Computed properties of Ag2HgGeSSe3 (Cm)

The starting structure is a calculated one from the Open Quantum Materials Database.

How was it computed?
Our DFT code relaxed the cell in HSE06, with our DFT code's soft PAW datasets, plane waves to 420 eV, Gaussian smearing of 0.02 eV. That geometry also served for r2SCAN+SOC (our DFT code). A copy was also relaxed with r2SCAN (our DFT code).

Computing times, on virtual CPUs of a shared AMD EPYC server
Method | k-points | One run
HSE06 (our DFT code) | 5×5×4 | 96 s on 4 CPUs
r2SCAN (our DFT code) | 5×5×4 | 96 s on 1 CPU
MS-B86bl (VASP) | 5×5×4 | not given
r2SCAN+SOC (our DFT code) | 5×5×4 | 1.8 min on 2 CPUs
HISS (our DFT code) | 3×3×3 | 96 s on 1 CPU
One run is the wall time to compute the 8-atom cell from scratch, at fixed geometry with those k-points, plus any analysis of its bands, orbitals and charges, which differs between methods.

The formation energy's elemental references include the S8 molecule.

Where are the atoms?
Monoclinic, Cm (No. 8), with a = 8.211 Å, b = 8.304 Å, c = 7.301 Å, β = 123.8°
S 2a (0.114, 0, 0.267)
Ge 2a (0.000, 0, 0.483)
Se 2a (0.651, 0, 0.241), 4b (0.110, 0.227, 0.723)
Ag 4b (0.494, 0.267, 0.000)
Hg 2a (0.504, 0, 0.490)

Ag has 1 S at 2.53 and 3 Se at 2.66 to 2.67 Å; Hg has 1 S at 2.66 and 3 Se at 2.68 Å; Ge has 1 S at 2.24 and 3 Se at 2.38 to 2.39 Å.

What does the calculation predict?
Method | Band gap (eV) | Formation energy (eV/atom) | Volume per atom (Å³)
HSE06 | 0.69 | −0.299 | 25.84
r2SCAN | 0.22 | −0.262 | 25.57
r2SCAN+SOC | 0.11 | n/a | n/a

The hybrid HISS in our DFT code disagrees on the band gap, giving 1.07 eV.

What is known of its stability?
At 0 K, PBEsol in our DFT code finds no imaginary vibration at the zone centre.